Relaxed structures: Sr2Au2PAs

One point defect at a time was put into Sr2Au2PAs: P-on-As antisite; Au-on-As antisite; Au vacancy (next to 3 P). The perfect cell has 24 atoms. Its lattice was held, and the atoms relaxed.

Sr2Au2PAs (P-6m2), relaxed in SCAN+rVV10 (VASP):
{"group": "P-6m2", "cell": {"a": 4.36, "c": 8.523}, "sites": [["As", "1b", 0, 0, 0.5], ["Au", "1a", 0, 0, 0], ["Au", "1d", "1/3", "2/3", 0.5], ["P", "1c", "1/3", "2/3", 0], ["Sr", "2i", "2/3", "1/3", 0.2452]]}

A neutral P-on-As antisite in Sr2Au2PAs (P-6m2), 24-atom cell, relaxed in r2SCAN (our DFT code):
{"group": "P-6m2", "cell": {"a": 8.841, "c": 8.504}, "sites": [["As", "3k", 0.1654, 0.3309, 0.5], ["Au", "1d", "1/3", "2/3", 0.5], ["Au", "1e", "2/3", "1/3", 0], ["Au", "3j", 0.1666, 0.3331, 0], ["Au", "3k", 0.3462, 0.1731, 0.5], ["P", "1c", "1/3", "2/3", 0], ["P", "1f", "2/3", "1/3", 0.5], ["P", "3j", 0.3332, 0.1666, 0], ["Sr", "2g", 0, 0, 0.2473], ["Sr", "6n", 0.5001, 0.0003, 0.246]]}

A neutral P-on-As antisite in Sr2Au2PAs (P-6m2), 24-atom cell, relaxed in PBEsol (our DFT code):
{"group": "P-6m2", "cell": {"a": 8.762, "c": 8.399}, "sites": [["As", "3k", 0.0025, 0.5012, 0.5], ["Au", "1a", 0, 0, 0], ["Au", "1f", "2/3", "1/3", 0.5], ["Au", "3j", 0.0001, 0.5001, 0], ["Au", "3k", 0.1604, 0.3209, 0.5], ["P", "1b", 0, 0, 0.5], ["P", "1e", "2/3", "1/3", 0], ["P", "3j", 0.1667, 0.3334, 0], ["Sr", "2h", "1/3", "2/3", 0.2471], ["Sr", "6n", 0.3329, 0.1665, 0.2459]]}

A neutral P-on-As antisite in Sr2Au2PAs (P-6m2), 24-atom cell, relaxed in SCAN+rVV10 (VASP):
{"group": "P-6m2", "cell": {"a": 8.719, "c": 8.523}, "sites": [["As", "3k", 0.3351, 0.1676, 0.5], ["Au", "1b", 0, 0, 0.5], ["Au", "1c", "1/3", "2/3", 0], ["Au", "3j", 0.3333, 0.1667, 0], ["Au", "3k", 0.0105, 0.5052, 0.5], ["P", "1a", 0, 0, 0], ["P", "1d", "1/3", "2/3", 0.5], ["P", "3j", 0.5001, 0.0001, 0], ["Sr", "2i", "2/3", "1/3", 0.2469], ["Sr", "6n", 0.167, 0.334, 0.246]]}

A neutral Au-on-As antisite in Sr2Au2PAs (P-6m2), 24-atom cell, relaxed in r2SCAN (our DFT code):
{"group": "P-6m2", "cell": {"a": 8.841, "c": 8.504}, "sites": [["As", "3k", 0.1685, 0.3371, 0.5], ["Au", "1d", "1/3", "2/3", 0.5], ["Au", "1e", "2/3", "1/3", 0], ["Au", "1f", "2/3", "1/3", 0.5], ["Au", "3j", 0.1675, 0.335, 0], ["Au", "3k", 0.3159, 0.1579, 0.5], ["P", "1c", "1/3", "2/3", 0], ["P", "3j", 0.3348, 0.1674, 0], ["Sr", "2g", 0, 0, 0.2399], ["Sr", "6n", 0.0009, 0.5005, 0.2482]]}

A neutral Au-on-As antisite in Sr2Au2PAs (P-6m2), 24-atom cell, relaxed in PBEsol (our DFT code):
{"group": "P-6m2", "cell": {"a": 8.762, "c": 8.399}, "sites": [["As", "3k", 0.5019, 0.0039, 0.5], ["Au", "1a", 0, 0, 0], ["Au", "1b", 0, 0, 0.5], ["Au", "1f", "2/3", "1/3", 0.5], ["Au", "3j", 0.5009, 0.0018, 0], ["Au", "3k", 0.1755, 0.351, 0.5], ["P", "1e", "2/3", "1/3", 0], ["P", "3j", 0.166, 0.332, 0], ["Sr", "2h", "1/3", "2/3", 0.2397], ["Sr", "6n", 0.3336, 0.1668, 0.2486]]}

A neutral Au-on-As antisite in Sr2Au2PAs (P-6m2), 24-atom cell, relaxed in SCAN+rVV10 (VASP):
{"group": "P-6m2", "cell": {"a": 8.719, "c": 8.523}, "sites": [["As", "3k", 0.3299, 0.165, 0.5], ["Au", "1b", 0, 0, 0.5], ["Au", "1c", "1/3", "2/3", 0], ["Au", "1d", "1/3", "2/3", 0.5], ["Au", "3j", 0.331, 0.1655, 0], ["Au", "3k", 0.5093, 0.0185, 0.5], ["P", "1a", 0, 0, 0], ["P", "3j", 0.0013, 0.5006, 0], ["Sr", "2i", "2/3", "1/3", 0.2395], ["Sr", "6n", 0.1672, 0.3343, 0.2491]]}

A neutral Au vacancy (next to 3 P) in Sr2Au2PAs (P-6m2), 24-atom cell, relaxed in r2SCAN (our DFT code):
{"group": "P-6m2", "cell": {"a": 8.841, "c": 8.504}, "sites": [["As", "1b", 0, 0, 0.5], ["As", "3k", 0.5008, 0.0017, 0.5], ["Au", "1f", "2/3", "1/3", 0.5], ["Au", "3j", 0.0015, 0.5008, 0], ["Au", "3k", 0.1673, 0.3346, 0.5], ["P", "1e", "2/3", "1/3", 0], ["P", "3j", 0.1679, 0.3358, 0], ["Sr", "2h", "1/3", "2/3", 0.2417], ["Sr", "6n", 0.3249, 0.1624, 0.2378]]}

A neutral Au vacancy (next to 3 P) in Sr2Au2PAs (P-6m2), 24-atom cell, relaxed in PBEsol (our DFT code):
{"group": "P-6m2", "cell": {"a": 8.762, "c": 8.399}, "sites": [["As", "1b", 0, 0, 0.5], ["As", "3k", 0.5009, 0.0018, 0.5], ["Au", "1f", "2/3", "1/3", 0.5], ["Au", "3j", 0.0011, 0.5006, 0], ["Au", "3k", 0.1672, 0.3343, 0.5], ["P", "1e", "2/3", "1/3", 0], ["P", "3j", 0.1679, 0.3357, 0], ["Sr", "2h", "1/3", "2/3", 0.2414], ["Sr", "6n", 0.3243, 0.1621, 0.237]]}

A neutral Au vacancy (next to 3 P) in Sr2Au2PAs (P-6m2), 24-atom cell, relaxed in SCAN+rVV10 (VASP):
{"group": "P-6m2", "cell": {"a": 8.719, "c": 8.523}, "sites": [["As", "1d", "1/3", "2/3", 0.5], ["As", "3k", 0.3316, 0.1658, 0.5], ["Au", "1b", 0, 0, 0.5], ["Au", "3j", 0.3351, 0.1676, 0], ["Au", "3k", 0.5004, 0.0008, 0.5], ["P", "1a", 0, 0, 0], ["P", "3j", 0.5012, 0.0024, 0], ["Sr", "2i", "2/3", "1/3", 0.242], ["Sr", "6n", 0.1707, 0.3414, 0.2376]]}
